Monoclinic MgZnCd2S3Se from first principles

MgZnCd2S3Se was modelled from MgCd3S3Se (Cm; itself made from CdS by substitution) by replacing 33.3% of the Cd by Zn in an ordered pattern.

Method
r2SCAN: meta-GGA DFT (our DFT code), gave the structure
HSE06: hybrid DFT (VASP), at the r2SCAN geometry
PBEsol: plane-wave DFT (our DFT code), relaxed for itself

Computing times, on virtual CPUs of a shared AMD EPYC server
Method | k-points | One run
r2SCAN (our DFT code) | 7×7×4 | 1.8 min on 1 CPU
PBEsol (our DFT code) | 7×7×4 | 68 s on 1 CPU
r2SCAN+D4 (our DFT code) | 7×7×4 | 69 s on 1 CPU
HSE06 (VASP) | 4×4×2 | not given
DD-RSH-CAM+SOC (our DFT code) | 4×4×2 | 4.7 min on 4 CPUs
One run is the wall time to compute the 8-atom cell from scratch, at fixed geometry with those k-points, plus any analysis of its bands, orbitals and charges, which differs between methods. One run of DD-RSH-CAM+SOC (our DFT code) leaves out the run for its permittivity.

The formation energy's elemental references include the S8 molecule.

Properties
Property | r2SCAN | HSE06 | PBEsol
Band gap (eV) | 2.02 | 2.57 | 1.45
Formation energy (eV/atom) | −1.040 | n/a | −0.844
Volume per atom (Å³) | 23.98 | n/a | 23.52
Mean static permittivity | 8.4 | n/a | 9.0
Bulk modulus (GPa) | n/a | n/a | 61
Harmonic-mean electron mass (m_e) | 0.179 | n/a | 0.144

In r2SCAN the gap is direct; the valence edge is mainly S p and Se p; the conduction edge is mainly Cd s and S s.

Stability
At 0 K, r2SCAN finds no imaginary vibration at the zone centre.

Structure
The crystal is monoclinic (Cm). Its primitive cell in fractional coordinates:
a, b, c = 7.051, 7.051, 7.069 Å; α, β, γ = 99.2°, 99.2°, 33.61°
Mg 0.2451 0.2451 0.7511
S 0.6938 0.6938 0.5696
S 0.1778 0.1778 0.0521
S 0.9405 0.9405 0.2976
Se 0.4385 0.4385 0.831
Zn 0.0024 0.0024 0.0083
Cd 0.7491 0.7491 0.2426
Cd 0.5027 0.5027 0.4976

Mg has 3 S at 2.45 and 1 Se at 2.58 Å; Zn has 2 S at 2.33 to 2.34 and 2 Se at 2.47 Å.